Computed properties of Ni2Ga2Si (P-3m1)

This crystal was modelled from Ni2Ga2Ge (P-3m1) by replacing Ge by Si.

r2SCAN: meta-GGA DFT (our DFT code), gave the structure
HSE06: hybrid DFT (our DFT code), relaxed for itself
PBEsol: plane-wave DFT (our DFT code), relaxed for itself
RPA@r2SCAN: random-phase approximation (VASP), at the r2SCAN geometry

Computing times, on virtual CPUs of a shared AMD EPYC server
Method | k-points | One run
r2SCAN (our DFT code) | 11×11×8 | 34 s on 1 CPU
r2SCAN (VASP) | 11×11×8 | not given
PBEsol (our DFT code) | 11×11×8 | 29 s on 1 CPU
SCAN+rVV10 (VASP) | 11×11×8 | not given
r2SCAN (our DFT code, second run) | 11×11×8 | 18 s on 1 CPU
HSE06 (our DFT code) | 9×9×7 | 41 s on 4 CPUs
RPA@r2SCAN (VASP) | n/a | not given
PBEsol+DMFT (w2dynamics) | 16×16×10 | not given
One run is the wall time to compute the 5-atom cell from scratch, at fixed geometry with those k-points, plus any analysis of its bands, orbitals and charges, which differs between methods. The RPA's time for a cell covers about twenty starts of its program, on the primitive cell and several k-meshes, which count as one run. DMFT's k-points and times are for primitive cells, which can have fewer atoms, and one run covers its bands and all the iterations of its loop.

The properties listed below are for a state with no moment on Ni. The RPA's numerical error is about 5 meV per atom in a crystal with a clear gap and 15 in one without, or at times three times that, so it doesn't resolve smaller differences. Its formation energies count from magnetic elements whose own energies can be 0.1 to 0.2 eV per atom off. HSE06 tends to make a metal's bands too wide and its moments too large, so a GGA is often nearer to measurement. The density of states is a broadened average over interpolated bands, and can be 20% or more from the value at the Fermi level itself.

The crystal is trigonal (P-3m1). Its primitive cell in POSCAR format:
Ni2Ga2Si
1.0
1.9582 -3.3917 0
1.9582 3.3917 0
0 0 4.8962
Ni Ga Si
2 2 1
Direct
0.6667 0.3333 0.1393
0.3333 0.6667 0.8607
0.6667 0.3333 0.638
0.3333 0.6667 0.362
0 0 0

At 0 K, r2SCAN finds no imaginary vibration at the zone centre.

Property | r2SCAN | HSE06 | PBEsol | RPA@r2SCAN
Formation energy (eV/atom) | −0.405 | −0.448 | −0.463 | −0.370
Volume per atom (Å³) | 13.01 | 13.04 | 12.96 | n/a
Bulk modulus (GPa) | n/a | 156 | 157 | n/a
Density of states at E_F (states/eV per atom) | 0.23 | 0.18 | 0.24 | n/a
Shear modulus (GPa) | n/a | n/a | 79 | n/a
Debye temperature from elasticity (K) | n/a | n/a | 465 | n/a
Highest phonon at Γ (cm⁻¹) | 340 | 328 | 342 | n/a

It has no band gap in r2SCAN. It has none in HSE06 either. Dynamical mean-field theory (PBEsol+DMFT in w2dynamics; U = 8.5 eV and J = 0.93 eV on Ni d) describes the paramagnet at 600 K. Such results depend on U and J. The paramagnet is a Fermi liquid. It has a mass enhancement of 1.1 and no large unscreened d moment.